Relaxed structures: HfSiC2

Biaxial strain was applied to HfSiC2 in the (0001) plane. Positive strain is tensile. Indices refer to the conventional cell of the ordered crystal (R3m). The atoms and the rest of the lattice relaxed, so that the only stress is the imposed one.

HfSiC2 (R3m), relaxed in r2SCAN (VASP):
{"group": "R3m", "cell": {"a": 3.299, "c": 16.675}, "sites": [["C", "3a", 0, 0, 0.0103], ["C", "3a", 0, 0, 0.4918], ["Hf", "3a", 0, 0, 0.6245], ["Si", "3a", 0, 0, 0.1234]]}

HfSiC2 (R3m), relaxed in SCAN (GPAW):
{"group": "R3m", "cell": {"a": 3.294, "c": 16.661}, "sites": [["C", "3a", 0, 0, 0.5082], ["C", "3a", 0, 0, 0.9898], ["Hf", "3a", 0, 0, 0.3756], ["Si", "3a", 0, 0, 0.8764]]}

HfSiC2 (R3m), -2.4% biaxial strain in the (0001) plane, relaxed in r2SCAN (VASP):
{"group": "R3m", "cell": {"a": 3.22, "c": 16.877}, "sites": [["C", "3a", 0, 0, 0.5085], ["C", "3a", 0, 0, 0.9884], ["Hf", "3a", 0, 0, 0.3767], ["Si", "3a", 0, 0, 0.8764]]}

HfSiC2 (R3m), -2.4% biaxial strain in the (0001) plane, relaxed in PBEsol (VASP):
{"group": "R3m", "cell": {"a": 3.202, "c": 16.896}, "sites": [["C", "3a", 0, 0, 0.0119], ["C", "3a", 0, 0, 0.4915], ["Hf", "3a", 0, 0, 0.6227], ["Si", "3a", 0, 0, 0.1239]]}

HfSiC2 (R3m), -2.4% biaxial strain in the (0001) plane, relaxed in SCAN (GPAW):
{"group": "R3m", "cell": {"a": 3.215, "c": 16.866}, "sites": [["C", "3a", 0, 0, 0.5084], ["C", "3a", 0, 0, 0.9886], ["Hf", "3a", 0, 0, 0.3767], ["Si", "3a", 0, 0, 0.8763]]}

HfSiC2 (R3m), -1.2% biaxial strain in the (0001) plane, relaxed in r2SCAN (VASP):
{"group": "R3m", "cell": {"a": 3.26, "c": 16.776}, "sites": [["C", "3a", 0, 0, 0.011], ["C", "3a", 0, 0, 0.4916], ["Hf", "3a", 0, 0, 0.6239], ["Si", "3a", 0, 0, 0.1235]]}

HfSiC2 (R3m), -1.2% biaxial strain in the (0001) plane, relaxed in PBEsol (VASP):
{"group": "R3m", "cell": {"a": 3.242, "c": 16.791}, "sites": [["C", "3a", 0, 0, 0.5084], ["C", "3a", 0, 0, 0.9888], ["Hf", "3a", 0, 0, 0.3767], ["Si", "3a", 0, 0, 0.8761]]}

HfSiC2 (R3m), -1.2% biaxial strain in the (0001) plane, relaxed in SCAN (GPAW):
{"group": "R3m", "cell": {"a": 3.255, "c": 16.764}, "sites": [["C", "3a", 0, 0, 0.5083], ["C", "3a", 0, 0, 0.9891], ["Hf", "3a", 0, 0, 0.3762], ["Si", "3a", 0, 0, 0.8763]]}

HfSiC2 (R3m), +1.2% biaxial strain in the (0001) plane, relaxed in r2SCAN (VASP):
{"group": "R3m", "cell": {"a": 3.339, "c": 16.573}, "sites": [["C", "3a", 0, 0, 0.0096], ["C", "3a", 0, 0, 0.4919], ["Hf", "3a", 0, 0, 0.6251], ["Si", "3a", 0, 0, 0.1233]]}

HfSiC2 (R3m), +1.2% biaxial strain in the (0001) plane, relaxed in PBEsol (VASP):
{"group": "R3m", "cell": {"a": 3.321, "c": 16.576}, "sites": [["C", "3a", 0, 0, 0.0098], ["C", "3a", 0, 0, 0.4918], ["Hf", "3a", 0, 0, 0.6245], ["Si", "3a", 0, 0, 0.1238]]}

HfSiC2 (R3m), +1.2% biaxial strain in the (0001) plane, relaxed in SCAN (GPAW):
{"group": "R3m", "cell": {"a": 3.334, "c": 16.554}, "sites": [["C", "3a", 0, 0, 0.0095], ["C", "3a", 0, 0, 0.492], ["Hf", "3a", 0, 0, 0.625], ["Si", "3a", 0, 0, 0.1235]]}

HfSiC2 (R3m), +2.4% biaxial strain in the (0001) plane, relaxed in r2SCAN (VASP):
{"group": "R3m", "cell": {"a": 3.378, "c": 16.468}, "sites": [["C", "3a", 0, 0, 0.5079], ["C", "3a", 0, 0, 0.9911], ["Hf", "3a", 0, 0, 0.3743], ["Si", "3a", 0, 0, 0.8768]]}

HfSiC2 (R3m), +2.4% biaxial strain in the (0001) plane, relaxed in PBEsol (VASP):
{"group": "R3m", "cell": {"a": 3.36, "c": 16.465}, "sites": [["C", "3a", 0, 0, 0.5081], ["C", "3a", 0, 0, 0.9909], ["Hf", "3a", 0, 0, 0.3748], ["Si", "3a", 0, 0, 0.8762]]}

HfSiC2 (R3m), +2.4% biaxial strain in the (0001) plane, relaxed in SCAN (GPAW):
{"group": "R3m", "cell": {"a": 3.373, "c": 16.447}, "sites": [["C", "3a", 0, 0, 0.5078], ["C", "3a", 0, 0, 0.9912], ["Hf", "3a", 0, 0, 0.3744], ["Si", "3a", 0, 0, 0.8766]]}

HfSiC2 (R3m), +2.4% biaxial strain in the (0001) plane, other dimensions held, relaxed in r2SCAN (VASP):
{"group": "R3m", "cell": {"a": 3.378, "c": 16.677}, "sites": [["C", "3a", 0, 0, 0.5077], ["C", "3a", 0, 0, 0.9908], ["Hf", "3a", 0, 0, 0.3745], ["Si", "3a", 0, 0, 0.877]]}

HfSiC2 (R3m), +2.4% biaxial strain in the (0001) plane, other dimensions held, relaxed in PBEsol (VASP):
{"group": "R3m", "cell": {"a": 3.36, "c": 16.685}, "sites": [["C", "3a", 0, 0, 0.5079], ["C", "3a", 0, 0, 0.9906], ["Hf", "3a", 0, 0, 0.3751], ["Si", "3a", 0, 0, 0.8765]]}

HfSiC2 (R3m), +2.4% biaxial strain in the (0001) plane, other dimensions held, relaxed in SCAN (GPAW):
{"group": "R3m", "cell": {"a": 3.373, "c": 16.659}, "sites": [["C", "3a", 0, 0, 0.5077], ["C", "3a", 0, 0, 0.991], ["Hf", "3a", 0, 0, 0.3746], ["Si", "3a", 0, 0, 0.8768]]}
